Relaxed structures: Sc2InGaN4

A uniaxial stress strained Sc2InGaN4 along [100]. Positive strain is tensile. Indices refer to the conventional cell of the ordered crystal (Amm2). On the tetragonal axes of the simpler crystal in which Ga and In aren't told apart, [100] is of the type <100>. The atoms and the rest of the lattice relaxed, so that the only stress is the imposed one.

Sc2InGaN4 (Amm2), relaxed in r2SCAN (VASP):
{"group": "Amm2", "cell": {"a": 3.417, "b": 6.86, "c": 9.57}, "sites": [["Ga", "2a", 0, 0, 0.9997], ["In", "2a", 0, 0, 0.5025], ["N", "2b", 0.5, 0, 0.3691], ["N", "2b", 0.5, 0, 0.8825], ["N", "4d", 0, 0.2328, 0.1233], ["Sc", "4e", 0.5, 0.2491, 0.2498]]}

Sc2InGaN4 (Amm2), -1.2% uniaxial strain along [100], relaxed in r2SCAN (VASP):
{"group": "Amm2", "cell": {"a": 3.376, "b": 6.853, "c": 9.65}, "sites": [["Ga", "2a", 0, 0, 0.9996], ["In", "2a", 0, 0, 0.5031], ["N", "2b", 0.5, 0, 0.3686], ["N", "2b", 0.5, 0, 0.8824], ["N", "4d", 0, 0.2326, 0.1228], ["Sc", "4e", 0.5, 0.249, 0.2503]]}

Sc2InGaN4 (Amm2), -1.2% uniaxial strain along [100], relaxed in PBEsol (Quantum ESPRESSO):
{"group": "Amm2", "cell": {"a": 3.355, "b": 6.816, "c": 9.581}, "sites": [["Ga", "2a", 0, 0, 0.9992], ["In", "2a", 0, 0, 0.5036], ["N", "2b", 0.5, 0, 0.3683], ["N", "2b", 0.5, 0, 0.8813], ["N", "4d", 0, 0.2326, 0.1234], ["Sc", "4e", 0.5, 0.2491, 0.2504]]}

Sc2InGaN4 (Amm2), -2.4% uniaxial strain along [100], relaxed in r2SCAN (VASP):
{"group": "Amm2", "cell": {"a": 3.335, "b": 6.847, "c": 9.726}, "sites": [["Ga", "2a", 0, 0, 0.9996], ["In", "2a", 0, 0, 0.5037], ["N", "2b", 0.5, 0, 0.3682], ["N", "2b", 0.5, 0, 0.8822], ["N", "4d", 0, 0.2325, 0.1224], ["Sc", "4e", 0.5, 0.249, 0.2508]]}

Sc2InGaN4 (Amm2), -2.4% uniaxial strain along [100], relaxed in PBEsol (Quantum ESPRESSO):
{"group": "Amm2", "cell": {"a": 3.315, "b": 6.811, "c": 9.658}, "sites": [["Ga", "2a", 0, 0, 0.9992], ["In", "2a", 0, 0, 0.5042], ["N", "2b", 0.5, 0, 0.3679], ["N", "2b", 0.5, 0, 0.8811], ["N", "4d", 0, 0.2324, 0.1229], ["Sc", "4e", 0.5, 0.2491, 0.2508]]}

Sc2InGaN4 (Amm2), -3.6% uniaxial strain along [100], relaxed in r2SCAN (VASP):
{"group": "Amm2", "cell": {"a": 3.294, "b": 6.842, "c": 9.798}, "sites": [["Ga", "2a", 0, 0, 0.9996], ["In", "2a", 0, 0, 0.5044], ["N", "2b", 0.5, 0, 0.3677], ["N", "2b", 0.5, 0, 0.882], ["N", "4d", 0, 0.2323, 0.1219], ["Sc", "4e", 0.5, 0.2489, 0.2512]]}

Sc2InGaN4 (Amm2), -3.6% uniaxial strain along [100], relaxed in PBEsol (Quantum ESPRESSO):
{"group": "Amm2", "cell": {"a": 3.274, "b": 6.806, "c": 9.73}, "sites": [["Ga", "2a", 0, 0, 0.9993], ["In", "2a", 0, 0, 0.5049], ["N", "2b", 0.5, 0, 0.3675], ["N", "2b", 0.5, 0, 0.8809], ["N", "4d", 0, 0.2323, 0.1224], ["Sc", "4e", 0.5, 0.249, 0.2513]]}

Sc2InGaN4 (Amm2), -3.6% uniaxial strain along [100], other dimensions held, relaxed in r2SCAN (VASP):
{"group": "Amm2", "cell": {"a": 3.294, "b": 6.86, "c": 9.57}, "sites": [["Ga", "2a", 0, 0, 0.9988], ["In", "2a", 0, 0, 0.5059], ["N", "2b", 0.5, 0, 0.3684], ["N", "2b", 0.5, 0, 0.881], ["N", "4d", 0, 0.2313, 0.1214], ["Sc", "4e", 0.5, 0.2484, 0.2515]]}

Sc2InGaN4 (Amm2), -3.6% uniaxial strain along [100], other dimensions held, relaxed in PBEsol (Quantum ESPRESSO):
{"group": "Amm2", "cell": {"a": 3.274, "b": 6.822, "c": 9.5}, "sites": [["Ga", "2a", 0, 0, 0.9985], ["In", "2a", 0, 0, 0.5064], ["N", "2b", 0.5, 0, 0.3681], ["N", "2b", 0.5, 0, 0.8799], ["N", "4d", 0, 0.2313, 0.122], ["Sc", "4e", 0.5, 0.2486, 0.2516]]}
